Relaxed structures: SrTiO3

In SrTiO3, one O atom in 24 (4-fold site) was replaced by C or Si. All runs used one cell of 40 atoms, in which the atoms and the lattice relaxed.

SrTiO3 (I4/mcm), relaxed in SOGGA (VASP):
{"group": "I4/mcm", "cell": {"a": 5.487, "c": 7.801}, "sites": [["O", "4a", 0, 0, 0.25], ["O", "8h", 0.2277, 0.2723, 0.5], ["Sr", "4b", 0, 0.5, 0.25], ["Ti", "4c", 0, 0, 0]]}

C substituting for O (4-fold site) in SrTiO3 (I4/mcm), 1 in 24, spin-polarized, relaxed in HSE06 (our DFT code):
{"group": "Imm2", "cell": {"a": 7.854, "b": 15.585, "c": 7.869}, "sites": [["C", "2b", 0, 0.5, 0.2604], ["O", "2a", 0, 0, 0.2677], ["O", "2a", 0, 0, 0.7029], ["O", "2b", 0, 0.5, 0.7196], ["O", "4c", 0.2208, 0, 0.9931], ["O", "4c", 0.2262, 0.5, 0.9904], ["O", "4d", 0, 0.2512, 0.2398], ["O", "4d", 0, 0.2514, 0.7556], ["O", "8e", 0.2421, 0.2495, 0.4957], ["O", "8e", 0.2455, 0.1256, 0.7468], ["O", "8e", 0.2494, 0.1253, 0.2443], ["Sr", "4d", 0, 0.1263, 0.5013], ["Sr", "4d", 0, 0.1277, 0.0144], ["Sr", "4d", 0, 0.3719, 0.5125], ["Sr", "4d", 0, 0.3735, 0.003], ["Ti", "4c", 0.2362, 0, 0.7615], ["Ti", "4c", 0.2489, 0.5, 0.7603], ["Ti", "8e", 0.2497, 0.2487, 0.7596]]}

C substituting for O (4-fold site) in SrTiO3 (I4/mcm), 1 in 24, spin-polarized, relaxed in PBEsol (our DFT code):
{"group": "Imm2", "cell": {"a": 7.828, "b": 15.603, "c": 7.824}, "sites": [["C", "2b", 0, 0.5, 0.2375], ["O", "2a", 0, 0, 0.2266], ["O", "2a", 0, 0, 0.803], ["O", "2b", 0, 0.5, 0.7851], ["O", "4c", 0.2162, 0, 0.5047], ["O", "4c", 0.221, 0.5, 0.5072], ["O", "4d", 0, 0.251, 0.7358], ["O", "4d", 0, 0.2511, 0.2672], ["O", "8e", 0.2342, 0.2494, 0.0022], ["O", "8e", 0.2463, 0.1254, 0.7521], ["O", "8e", 0.2495, 0.1253, 0.2551], ["Sr", "4d", 0, 0.1263, 0], ["Sr", "4d", 0, 0.1276, 0.4879], ["Sr", "4d", 0, 0.3718, 0.989], ["Sr", "4d", 0, 0.3739, 0.4972], ["Ti", "4c", 0.237, 0, 0.7403], ["Ti", "4c", 0.2486, 0.5, 0.7414], ["Ti", "8e", 0.25, 0.2511, 0.2422]]}

C substituting for O (4-fold site) in SrTiO3 (I4/mcm), 1 in 24, spin-polarized, relaxed in r2SCAN (our DFT code):
{"group": "Imm2", "cell": {"a": 7.873, "b": 15.647, "c": 7.874}, "sites": [["C", "2a", 0, 0, 0.7393], ["O", "2a", 0, 0, 0.2811], ["O", "2b", 0, 0.5, 0.2982], ["O", "2b", 0, 0.5, 0.7304], ["O", "4c", 0.2197, 0.5, 0.0057], ["O", "4c", 0.2251, 0, 0.0082], ["O", "4d", 0, 0.2487, 0.762], ["O", "4d", 0, 0.2487, 0.2418], ["O", "8e", 0.2399, 0.2506, 0.5033], ["O", "8e", 0.2456, 0.3745, 0.2524], ["O", "8e", 0.2494, 0.3747, 0.7552], ["Sr", "4d", 0, 0.1264, 0.9979], ["Sr", "4d", 0, 0.1282, 0.4885], ["Sr", "4d", 0, 0.3724, 0.9874], ["Sr", "4d", 0, 0.3737, 0.4994], ["Ti", "4c", 0.2367, 0.5, 0.2393], ["Ti", "4c", 0.2489, 0, 0.2406], ["Ti", "8e", 0.2499, 0.2512, 0.2414]]}

C substituting for O (4-fold site) in SrTiO3 (I4/mcm), 1 in 24, spin-polarized, relaxed in SOGGA (VASP):
{"group": "Imm2", "cell": {"a": 7.828, "b": 15.595, "c": 7.808}, "sites": [["C", "2b", 0, 0.5, 0.2394], ["O", "2a", 0, 0, 0.2282], ["O", "2a", 0, 0, 0.8004], ["O", "2b", 0, 0.5, 0.7827], ["O", "4c", 0.2186, 0, 0.5039], ["O", "4c", 0.223, 0.5, 0.5062], ["O", "4d", 0, 0.2507, 0.7368], ["O", "4d", 0, 0.251, 0.2652], ["O", "8e", 0.2357, 0.2493, 0.0014], ["O", "8e", 0.2469, 0.1254, 0.7511], ["O", "8e", 0.2497, 0.1253, 0.2544], ["Sr", "4d", 0, 0.1263, 0.0006], ["Sr", "4d", 0, 0.1275, 0.4892], ["Sr", "4d", 0, 0.3719, 0.9905], ["Sr", "4d", 0, 0.3739, 0.4983], ["Ti", "4c", 0.2376, 0, 0.741], ["Ti", "4c", 0.2487, 0.5, 0.7421], ["Ti", "8e", 0.25, 0.249, 0.7435]]}

C substituting for O (4-fold site) in SrTiO3 (I4/mcm), 1 in 24, spin-polarized, relaxed in r2SCAN+D3(BJ) (our DFT code):
{"group": "Imm2", "cell": {"a": 7.851, "b": 15.613, "c": 7.829}, "sites": [["C", "2a", 0, 0, 0.762], ["O", "2a", 0, 0, 0.218], ["O", "2b", 0, 0.5, 0.2009], ["O", "2b", 0, 0.5, 0.7711], ["O", "4c", 0.2186, 0.5, 0.4953], ["O", "4c", 0.2238, 0, 0.4928], ["O", "4d", 0, 0.2487, 0.738], ["O", "4d", 0, 0.2489, 0.2596], ["O", "8e", 0.2391, 0.2506, 0.9979], ["O", "8e", 0.2459, 0.3746, 0.2485], ["O", "8e", 0.2495, 0.3747, 0.7454], ["Sr", "4d", 0, 0.1263, 0.5014], ["Sr", "4d", 0, 0.1284, 0.0101], ["Sr", "4d", 0, 0.3723, 0.5112], ["Sr", "4d", 0, 0.3736, 0.9996], ["Ti", "4c", 0.2368, 0.5, 0.2597], ["Ti", "4c", 0.2489, 0, 0.2584], ["Ti", "8e", 0.2498, 0.2512, 0.2571]]}

Si substituting for O (4-fold site) in SrTiO3 (I4/mcm), 1 in 24, spin-polarized, relaxed in HSE06 (our DFT code):
{"group": "Imm2", "cell": {"a": 7.986, "b": 15.574, "c": 8.066}, "sites": [["O", "2a", 0, 0, 0.2908], ["O", "2b", 0, 0.5, 0.3367], ["O", "2b", 0, 0.5, 0.7242], ["O", "4c", 0.1912, 0.5, 0.0084], ["O", "4c", 0.2197, 0, 0.0216], ["O", "4d", 0, 0.2414, 0.7567], ["O", "4d", 0, 0.2437, 0.2424], ["O", "8e", 0.2227, 0.3741, 0.2501], ["O", "8e", 0.2434, 0.2519, 0.5068], ["O", "8e", 0.2459, 0.3735, 0.7598], ["Si", "2a", 0, 0, 0.7369], ["Sr", "4d", 0, 0.1286, 0.0132], ["Sr", "4d", 0, 0.1336, 0.469], ["Sr", "4d", 0, 0.3671, 0.9709], ["Sr", "4d", 0, 0.3712, 0.5051], ["Ti", "4c", 0.2063, 0.5, 0.2282], ["Ti", "4c", 0.2478, 0.5, 0.7387], ["Ti", "8e", 0.2487, 0.2547, 0.234]]}

Si substituting for O (4-fold site) in SrTiO3 (I4/mcm), 1 in 24, spin-polarized, relaxed in PBEsol (our DFT code):
{"group": "Imm2", "cell": {"a": 7.958, "b": 15.618, "c": 7.943}, "sites": [["O", "2a", 0, 0, 0.2071], ["O", "2b", 0, 0.5, 0.1565], ["O", "2b", 0, 0.5, 0.7793], ["O", "4c", 0.1901, 0.5, 0.4948], ["O", "4c", 0.2166, 0, 0.4849], ["O", "4d", 0, 0.2411, 0.7428], ["O", "4d", 0, 0.2446, 0.2591], ["O", "8e", 0.224, 0.3746, 0.2517], ["O", "8e", 0.2421, 0.252, 0.9977], ["O", "8e", 0.2462, 0.3737, 0.7421], ["Si", "2a", 0, 0, 0.763], ["Sr", "4d", 0, 0.1287, 0.4855], ["Sr", "4d", 0, 0.1342, 0.028], ["Sr", "4d", 0, 0.3673, 0.5256], ["Sr", "4d", 0, 0.3704, 0.9923], ["Ti", "4c", 0.2065, 0.5, 0.2683], ["Ti", "4c", 0.2482, 0.5, 0.7601], ["Ti", "8e", 0.2488, 0.2547, 0.2613]]}

Si substituting for O (4-fold site) in SrTiO3 (I4/mcm), 1 in 24, spin-polarized, relaxed in r2SCAN (our DFT code):
{"group": "Imm2", "cell": {"a": 8.004, "b": 15.656, "c": 8.03}, "sites": [["O", "2a", 0, 0, 0.2771], ["O", "2a", 0, 0, 0.6616], ["O", "2b", 0, 0.5, 0.7095], ["O", "4c", 0.191, 0, 0.9932], ["O", "4c", 0.2197, 0.5, 0.9817], ["O", "4d", 0, 0.2558, 0.7579], ["O", "4d", 0, 0.2589, 0.2435], ["O", "8e", 0.2229, 0.1258, 0.7511], ["O", "8e", 0.2432, 0.248, 0.4955], ["O", "8e", 0.246, 0.1264, 0.2412], ["Si", "2b", 0, 0.5, 0.263], ["Sr", "4d", 0, 0.129, 0.4937], ["Sr", "4d", 0, 0.1329, 0.0263], ["Sr", "4d", 0, 0.366, 0.5288], ["Sr", "4d", 0, 0.3715, 0.9859], ["Ti", "4c", 0.2068, 0, 0.77], ["Ti", "4c", 0.2477, 0, 0.2606], ["Ti", "8e", 0.2487, 0.2454, 0.7637]]}

Si substituting for O (4-fold site) in SrTiO3 (I4/mcm), 1 in 24, spin-polarized, relaxed in SOGGA (VASP):
{"group": "Imm2", "cell": {"a": 7.956, "b": 15.628, "c": 7.91}, "sites": [["O", "2a", 0, 0, 0.2211], ["O", "2a", 0, 0, 0.8428], ["O", "2b", 0, 0.5, 0.7912], ["O", "4c", 0.1919, 0, 0.5039], ["O", "4c", 0.2179, 0.5, 0.5129], ["O", "4d", 0, 0.2547, 0.7417], ["O", "4d", 0, 0.2587, 0.2557], ["O", "8e", 0.225, 0.1253, 0.7467], ["O", "8e", 0.2432, 0.2478, 0.0009], ["O", "8e", 0.2467, 0.1263, 0.2568], ["Si", "2b", 0, 0.5, 0.2399], ["Sr", "4d", 0, 0.1299, 0.0084], ["Sr", "4d", 0, 0.1328, 0.4758], ["Sr", "4d", 0, 0.3661, 0.9746], ["Sr", "4d", 0, 0.3712, 0.5159], ["Ti", "4c", 0.2071, 0, 0.7323], ["Ti", "4c", 0.2482, 0, 0.2401], ["Ti", "8e", 0.2487, 0.2454, 0.7411]]}

Si substituting for O (4-fold site) in SrTiO3 (I4/mcm), 1 in 24, spin-polarized, relaxed in r2SCAN+D3(BJ) (our DFT code):
{"group": "Imm2", "cell": {"a": 7.981, "b": 15.635, "c": 7.957}, "sites": [["O", "2a", 0, 0, 0.2094], ["O", "2b", 0, 0.5, 0.1603], ["O", "2b", 0, 0.5, 0.778], ["O", "4c", 0.191, 0.5, 0.4943], ["O", "4c", 0.2194, 0, 0.4839], ["O", "4d", 0, 0.2411, 0.7442], ["O", "4d", 0, 0.2446, 0.2584], ["O", "8e", 0.2233, 0.3743, 0.2521], ["O", "8e", 0.2433, 0.2521, 0.9974], ["O", "8e", 0.2461, 0.3736, 0.7421], ["Si", "2a", 0, 0, 0.7635], ["Sr", "4d", 0, 0.1283, 0.4855], ["Sr", "4d", 0, 0.1342, 0.027], ["Sr", "4d", 0, 0.367, 0.5243], ["Sr", "4d", 0, 0.3707, 0.9925], ["Ti", "4c", 0.2073, 0.5, 0.2686], ["Ti", "4c", 0.2477, 0.5, 0.76], ["Ti", "8e", 0.2487, 0.2546, 0.2612]]}
